Relaxed structures: MnAl

In MnAl, one Al atom in 16 was replaced by Cu or Cd. All runs used one cell of 32 atoms, in which the atoms and the lattice relaxed.

Cu substituting for Al in MnAl (Pm-3m), 1 in 16, spin-polarized, relaxed in PBEsol (VASP):
{"group": "Fm-3m", "cell": {"a": 11.654}, "sites": [["Al", "4a", 0, 0, 0], ["Al", "8c", 0.25, 0.25, 0.25], ["Al", "24d", 0, 0.25, 0.25], ["Al", "24e", 0, 0, 0.2497], ["Cu", "4b", 0, 0, 0.5], ["Mn", "32f", 0.1244, 0.1244, 0.3756], ["Mn", "32f", 0.125, 0.125, 0.125]]}

Cd substituting for Al in MnAl (Pm-3m), 1 in 16, spin-polarized, relaxed in PBEsol (VASP):
{"group": "Fm-3m", "cell": {"a": 11.728}, "sites": [["Al", "4a", 0, 0, 0], ["Al", "8c", 0.25, 0.25, 0.25], ["Al", "24d", 0, 0.25, 0.25], ["Al", "24e", 0, 0, 0.2485], ["Cd", "4b", 0, 0, 0.5], ["Mn", "32f", 0.1255, 0.1255, 0.1255], ["Mn", "32f", 0.1282, 0.1282, 0.3718]]}
